Relaxed structures: BiTe

The crystal structure of BiTe was changed from P-3m1 to R-3m, NiAs type, wurtzite or rocksalt. The composition was held, and the atoms and the lattice relaxed within each structure's symmetry.

BiTe (P63/mmc), started as NiAs type, unstable to distortion according to a learned potential, relaxed in PBE+D3(BJ) (VASP):
{"group": "P6_3/mmc", "cell": {"a": 4.122, "c": 8.662}, "sites": [["Bi", "2a", 0, 0, 0], ["Te", "2c", "1/3", "2/3", 0.25]]}
